Relaxed structures: Mg2LaTaO6

In Mg2LaTaO6, one La atom in 4 was replaced by Sr, Y or Ba. All runs used one cell of 40 atoms, in which the atoms and the lattice relaxed.

Sr substituting for La in Mg2LaTaO6 (R-3), 1 in 4, spin-polarized, relaxed in PBEsol (VASP):
{"group": "R-3", "cell": {"a": 11.145, "c": 14.288}, "sites": [["La", "9e", 0, 0.5, 0], ["Mg", "6c", 0, 0, 0.2961], ["Mg", "18f", 0.0026, 0.5012, 0.7026], ["O", "18f", 0.0116, 0.6469, 0.5871], ["O", "18f", 0.0134, 0.1479, 0.5862], ["O", "18f", 0.0194, 0.2031, 0.9184], ["O", "18f", 0.0295, 0.8456, 0.7486], ["Sr", "3a", 0, 0, 0], ["Ta", "3b", 0, 0, 0.5], ["Ta", "9d", 0, 0.5, 0.5]]}

Y substituting for La in Mg2LaTaO6 (R-3), 1 in 4, relaxed in PBEsol (VASP):
{"group": "R-3", "cell": {"a": 11.065, "c": 14.245}, "sites": [["La", "9e", 0, 0.5, 0], ["Mg", "6c", 0, 0, 0.2967], ["Mg", "18f", 0.0051, 0.5028, 0.7039], ["O", "18f", 0.01, 0.6486, 0.5839], ["O", "18f", 0.0143, 0.1496, 0.586], ["O", "18f", 0.023, 0.1912, 0.922], ["O", "18f", 0.0311, 0.8441, 0.7473], ["Ta", "3b", 0, 0, 0.5], ["Ta", "9d", 0, 0.5, 0.5], ["Y", "3a", 0, 0, 0]]}

Ba substituting for La in Mg2LaTaO6 (R-3), 1 in 4, spin-polarized, relaxed in PBEsol (VASP):
{"group": "R-3", "cell": {"a": 11.205, "c": 14.329}, "sites": [["Ba", "3a", 0, 0, 0], ["La", "9e", 0, 0.5, 0], ["Mg", "6c", 0, 0, 0.295], ["Mg", "18f", 0.0053, 0.5012, 0.2958], ["O", "18f", 0.0071, 0.1443, 0.5854], ["O", "18f", 0.0077, 0.2025, 0.9065], ["O", "18f", 0.0194, 0.6449, 0.5928], ["O", "18f", 0.0318, 0.8449, 0.7452], ["Ta", "3b", 0, 0, 0.5], ["Ta", "9d", 0, 0.5, 0.5]]}
